Relaxed structures: AuAlSe2

A uniaxial stress strained AuAlSe2 along [100]. Positive strain is tensile. Indices refer to the conventional cell of the ordered crystal (Pmn21). The atoms and the rest of the lattice relaxed, so that the only stress is the imposed one.

AuAlSe2 (Pmn21), -2.4% uniaxial strain along [100], relaxed in PBE+D3(BJ) (GPAW):
{"group": "Pmn2_1", "cell": {"a": 3.833, "b": 10.945, "c": 4.436}, "sites": [["Al", "2a", 0, 0.7643, 0.2406], ["Au", "2a", 0, 0.2731, 0.1293], ["Se", "2a", 0, 0.0965, 0.7425], ["Se", "2a", 0, 0.6027, 0.8875]]}

AuAlSe2 (Pmn21), -1.2% uniaxial strain along [100], relaxed in PBE+D3(BJ) (GPAW):
{"group": "Pmn2_1", "cell": {"a": 3.88, "b": 10.886, "c": 4.408}, "sites": [["Al", "2a", 0, 0.7645, 0.245], ["Au", "2a", 0, 0.2739, 0.13], ["Se", "2a", 0, 0.0967, 0.7401], ["Se", "2a", 0, 0.603, 0.8848]]}

AuAlSe2 (Pmn21), +1.2% uniaxial strain along [100], relaxed in PBE+D3(BJ) (GPAW):
{"group": "Pmn2_1", "cell": {"a": 3.974, "b": 10.756, "c": 4.354}, "sites": [["Al", "2a", 0, 0.765, 0.2541], ["Au", "2a", 0, 0.2753, 0.1316], ["Se", "2a", 0, 0.0968, 0.7349], ["Se", "2a", 0, 0.6037, 0.8794]]}

AuAlSe2 (Pmn21), +2.4% uniaxial strain along [100], relaxed in PBE+D3(BJ) (GPAW):
{"group": "Pmn2_1", "cell": {"a": 4.022, "b": 10.672, "c": 4.329}, "sites": [["Al", "2a", 0, 0.7652, 0.2589], ["Au", "2a", 0, 0.2758, 0.1325], ["Se", "2a", 0, 0.0966, 0.7321], ["Se", "2a", 0, 0.604, 0.8766]]}

AuAlSe2 (Pmn21), +2.4% uniaxial strain along [100], other dimensions held, relaxed in PBE+D3(BJ) (GPAW):
{"group": "Pmn2_1", "cell": {"a": 4.022, "b": 10.823, "c": 4.381}, "sites": [["Al", "2a", 0, 0.7649, 0.256], ["Au", "2a", 0, 0.278, 0.1278], ["Se", "2a", 0, 0.0991, 0.7384], ["Se", "2a", 0, 0.6059, 0.8778]]}
